Crystal record: LaZnPb (P63mc)

This crystal was modelled from LaZnIn (P63/mmc) by relaxing it anew from a structure of space group P63mc, then replacing In by Pb.

The geometry is from PBEsol (VASP, 450 eV cutoff) under symmetry constraints. Single-point runs followed with the hybrid HSE06 (VASP) and the hybrid MN12-SX (VASP).

Computing times, on virtual CPUs of a shared AMD EPYC server
Method | k-points | One run
PBEsol (VASP) | 9×9×5 | 4.1 min on 1 CPU
rMS-RPBEl (VASP) | 9×9×5 | 3 min on 4 CPUs
HSE06 (VASP) | 8×8×4 | 14 min on 16 CPUs
MN12-SX (VASP) | 8×8×4 | 36 min on 16 CPUs
One run is the wall time to compute the 6-atom cell from scratch, at fixed geometry with those k-points, plus any analysis of its bands, orbitals and charges, which differs between methods. HSE06 (VASP) takes its exact exchange from every second k-point along each axis. MN12-SX (VASP) takes its exact exchange from every second k-point along each axis.

A machine-learned potential finds that this structure, once disturbed, distorts and gains at least 19 meV per atom. The relaxed crystal lies within 0.1 Å of the higher symmetry P63/mmc. In a test of crystals so near a higher symmetry, about one in twenty had stopped over 1 meV per atom short of its minimum. HSE06 tends to make a metal's bands too wide and its moments too large, so a GGA is often nearer to measurement. MN12-SX tends to make a metal's bands too wide and its moments too large, so a GGA is often nearer to measurement. MN12-SX is a screened hybrid meta-GGA of the Minnesota family, fitted to molecules and solids. The density of states is a broadened average over interpolated bands, and can be 20% or more from the value at the Fermi level itself.

Property | Method and value
Formation energy (eV/atom) | PBEsol gives −0.449
Volume per atom (Å³) | PBEsol gives 25.67
Density of states at E_F (states/eV per atom) | PBEsol gives 0.68, HSE06 gives 0.46, MN12-SX gives 0.50

It has no band gap in PBEsol. It has none in HSE06 or MN12-SX either. PBEsol in the program GPAW has no result, as it didn't converge within the allowed steps. The machine-learned potential PET-MAD-S 1.6 has no result, as it relaxes the crystal to another structure.

A sample of this composition has been made, with a cell that fits P63/mmc (Heletta et al., 2019).

The crystal is hexagonal, P63mc (No. 186), with a = 4.762 Å, c = 7.842 Å. Its sites are Zn 2b (1/3, 2/3, 0.241); Pb 2b (2/3, 1/3, 0.244); La 2a (0, 0, 0.494).